Relaxed structures: Co3Au3Sb2

In Co3Au3Sb2, every Au atom was replaced by Cu or Ag. Each began in the structure of Co3Au3Sb2, and the atoms and the lattice relaxed within its symmetry.

Co3Cu3Sb2 (P4mm), held on the lattice of Co3Au3Sb2, spin-polarized, relaxed in PBEsol:
{"group": "P4mm", "cell": {"a": 3.957, "c": 8.025}, "sites": [["Co", "1b", 0.5, 0.5, 0.0661], ["Co", "2c", 0, 0.5, 0.2465], ["Cu", "1b", 0.5, 0.5, 0.4846], ["Cu", "2c", 0, 0.5, 0.7366], ["Sb", "1a", 0, 0, 0.0099], ["Sb", "1a", 0, 0, 0.4732]]}
